Relaxed structures: HfTiPt9In

Hydrostatic pressure was applied to HfTiPt9In. The atoms and the lattice relaxed at each pressure.

HfTiPt9In (I4/mmm), relaxed in optPBE-vdW (VASP):
{"group": "I4/mmm", "cell": {"a": 5.695, "c": 24.169}, "sites": [["Hf", "4e", 0, 0, 0.1665], ["In", "2a", 0, 0, 0], ["In", "2b", 0, 0, 0.5], ["Pt", "4c", 0, 0.5, 0], ["Pt", "8f", 0.25, 0.25, 0.25], ["Pt", "8g", 0, 0.5, 0.1683], ["Pt", "16m", 0.2474, 0.2474, 0.4125], ["Ti", "4e", 0, 0, 0.3343]]}

HfTiPt9In (I4/mmm), at 2 GPa, relaxed in r2SCAN (VASP):
{"group": "I4/mmm", "cell": {"a": 5.617, "c": 23.829}, "sites": [["Hf", "4e", 0, 0, 0.1664], ["In", "2a", 0, 0, 0], ["In", "2b", 0, 0, 0.5], ["Pt", "4c", 0, 0.5, 0], ["Pt", "8f", 0.25, 0.25, 0.25], ["Pt", "8g", 0, 0.5, 0.1681], ["Pt", "16m", 0.2476, 0.2476, 0.4129], ["Ti", "4e", 0, 0, 0.3342]]}

HfTiPt9In (I4/mmm), at 2 GPa, relaxed in PBEsol (VASP):
{"group": "I4/mmm", "cell": {"a": 5.582, "c": 23.682}, "sites": [["Hf", "4e", 0, 0, 0.1665], ["In", "2a", 0, 0, 0], ["In", "2b", 0, 0, 0.5], ["Pt", "4c", 0, 0.5, 0], ["Pt", "8f", 0.25, 0.25, 0.25], ["Pt", "8g", 0, 0.5, 0.1681], ["Pt", "16m", 0.2475, 0.2475, 0.413], ["Ti", "4e", 0, 0, 0.3342]]}

HfTiPt9In (I4/mmm), at 2 GPa, relaxed in optPBE-vdW (VASP):
{"group": "I4/mmm", "cell": {"a": 5.678, "c": 24.088}, "sites": [["Hf", "4e", 0, 0, 0.1665], ["In", "2a", 0, 0, 0], ["In", "2b", 0, 0, 0.5], ["Pt", "4c", 0, 0.5, 0], ["Pt", "8f", 0.25, 0.25, 0.25], ["Pt", "8g", 0, 0.5, 0.1683], ["Pt", "16m", 0.2474, 0.2474, 0.4126], ["Ti", "4e", 0, 0, 0.3343]]}

HfTiPt9In (I4/mmm), at 4 GPa, relaxed in r2SCAN (VASP):
{"group": "I4/mmm", "cell": {"a": 5.603, "c": 23.763}, "sites": [["Hf", "4e", 0, 0, 0.1664], ["In", "2a", 0, 0, 0], ["In", "2b", 0, 0, 0.5], ["Pt", "4c", 0, 0.5, 0], ["Pt", "8f", 0.25, 0.25, 0.25], ["Pt", "8g", 0, 0.5, 0.1681], ["Pt", "16m", 0.2476, 0.2476, 0.413], ["Ti", "4e", 0, 0, 0.3342]]}

HfTiPt9In (I4/mmm), at 4 GPa, relaxed in PBEsol (VASP):
{"group": "I4/mmm", "cell": {"a": 5.568, "c": 23.62}, "sites": [["Hf", "4e", 0, 0, 0.1665], ["In", "2a", 0, 0, 0], ["In", "2b", 0, 0, 0.5], ["Pt", "4c", 0, 0.5, 0], ["Pt", "8f", 0.25, 0.25, 0.25], ["Pt", "8g", 0, 0.5, 0.1681], ["Pt", "16m", 0.2475, 0.2475, 0.4131], ["Ti", "4e", 0, 0, 0.3341]]}

HfTiPt9In (I4/mmm), at 4 GPa, relaxed in optPBE-vdW (VASP):
{"group": "I4/mmm", "cell": {"a": 5.661, "c": 24.013}, "sites": [["Hf", "4e", 0, 0, 0.1665], ["In", "2a", 0, 0, 0], ["In", "2b", 0, 0, 0.5], ["Pt", "4c", 0, 0.5, 0], ["Pt", "8f", 0.25, 0.25, 0.25], ["Pt", "8g", 0, 0.5, 0.1682], ["Pt", "16m", 0.2474, 0.2474, 0.4127], ["Ti", "4e", 0, 0, 0.3343]]}

HfTiPt9In (I4/mmm), at 8 GPa, relaxed in r2SCAN (VASP):
{"group": "I4/mmm", "cell": {"a": 5.577, "c": 23.638}, "sites": [["Hf", "4e", 0, 0, 0.1664], ["In", "2a", 0, 0, 0], ["In", "2b", 0, 0, 0.5], ["Pt", "4c", 0, 0.5, 0], ["Pt", "8f", 0.25, 0.25, 0.25], ["Pt", "8g", 0, 0.5, 0.168], ["Pt", "16m", 0.2476, 0.2476, 0.4132], ["Ti", "4e", 0, 0, 0.3341]]}

HfTiPt9In (I4/mmm), at 8 GPa, relaxed in PBEsol (VASP):
{"group": "I4/mmm", "cell": {"a": 5.542, "c": 23.505}, "sites": [["Hf", "4e", 0, 0, 0.1664], ["In", "2a", 0, 0, 0], ["In", "2b", 0, 0, 0.5], ["Pt", "4c", 0, 0.5, 0], ["Pt", "8f", 0.25, 0.25, 0.25], ["Pt", "8g", 0, 0.5, 0.168], ["Pt", "16m", 0.2475, 0.2475, 0.4132], ["Ti", "4e", 0, 0, 0.3341]]}

HfTiPt9In (I4/mmm), at 8 GPa, relaxed in optPBE-vdW (VASP):
{"group": "I4/mmm", "cell": {"a": 5.63, "c": 23.876}, "sites": [["Hf", "4e", 0, 0, 0.1664], ["In", "2a", 0, 0, 0], ["In", "2b", 0, 0, 0.5], ["Pt", "4c", 0, 0.5, 0], ["Pt", "8f", 0.25, 0.25, 0.25], ["Pt", "8g", 0, 0.5, 0.1682], ["Pt", "16m", 0.2475, 0.2475, 0.413], ["Ti", "4e", 0, 0, 0.3342]]}
